Relaxed structures: Rb4TiPtBr12

Biaxial strain was applied to Rb4TiPtBr12 in the (0001) plane. Positive strain is tensile. The atoms and the rest of the lattice relaxed, so that the only stress is the imposed one.

Rb4TiPtBr12 (P-3m1), -1.6% biaxial strain in the (0001) plane, relaxed in PBEsol (VASP):
{"group": "P-3m1", "cell": {"a": 7.143, "c": 12.713}, "sites": [["Br", "6i", 0.1636, 0.3272, 0.1114], ["Br", "6i", 0.1639, 0.3278, 0.6146], ["Pt", "1a", 0, 0, 0], ["Rb", "2d", "1/3", "2/3", 0.392], ["Rb", "2d", "1/3", "2/3", 0.8851], ["Ti", "1b", 0, 0, 0.5]]}

Rb4TiPtBr12 (P-3m1), -0.8% biaxial strain in the (0001) plane, relaxed in PBEsol (VASP):
{"group": "P-3m1", "cell": {"a": 7.201, "c": 12.678}, "sites": [["Br", "6i", 0.1627, 0.3254, 0.1113], ["Br", "6i", 0.163, 0.3261, 0.6147], ["Pt", "1a", 0, 0, 0], ["Rb", "2d", "1/3", "2/3", 0.3931], ["Rb", "2d", "1/3", "2/3", 0.886], ["Ti", "1b", 0, 0, 0.5]]}

Rb4TiPtBr12 (P-3m1), +0.8% biaxial strain in the (0001) plane, relaxed in PBEsol (VASP):
{"group": "P-3m1", "cell": {"a": 7.317, "c": 12.621}, "sites": [["Br", "6i", 0.1608, 0.3216, 0.1112], ["Br", "6i", 0.1612, 0.3224, 0.6148], ["Pt", "1a", 0, 0, 0], ["Rb", "2d", "1/3", "2/3", 0.3957], ["Rb", "2d", "1/3", "2/3", 0.8881], ["Ti", "1b", 0, 0, 0.5]]}

Rb4TiPtBr12 (P-3m1), +1.6% biaxial strain in the (0001) plane, relaxed in PBEsol (VASP):
{"group": "P-3m1", "cell": {"a": 7.375, "c": 12.6}, "sites": [["Br", "6i", 0.1598, 0.3196, 0.1112], ["Br", "6i", 0.1602, 0.3204, 0.6148], ["Pt", "1a", 0, 0, 0], ["Rb", "2d", "1/3", "2/3", 0.3972], ["Rb", "2d", "1/3", "2/3", 0.8894], ["Ti", "1b", 0, 0, 0.5]]}

Rb4TiPtBr12 (P-3m1), +1.6% biaxial strain in the (0001) plane, other dimensions held, relaxed in PBEsol (VASP):
{"group": "P-3m1", "cell": {"a": 7.375, "c": 12.652}, "sites": [["Br", "6i", 0.1597, 0.3194, 0.1108], ["Br", "6i", 0.1602, 0.3204, 0.6144], ["Pt", "1a", 0, 0, 0], ["Rb", "2d", "1/3", "2/3", 0.3977], ["Rb", "2d", "1/3", "2/3", 0.8901], ["Ti", "1b", 0, 0, 0.5]]}
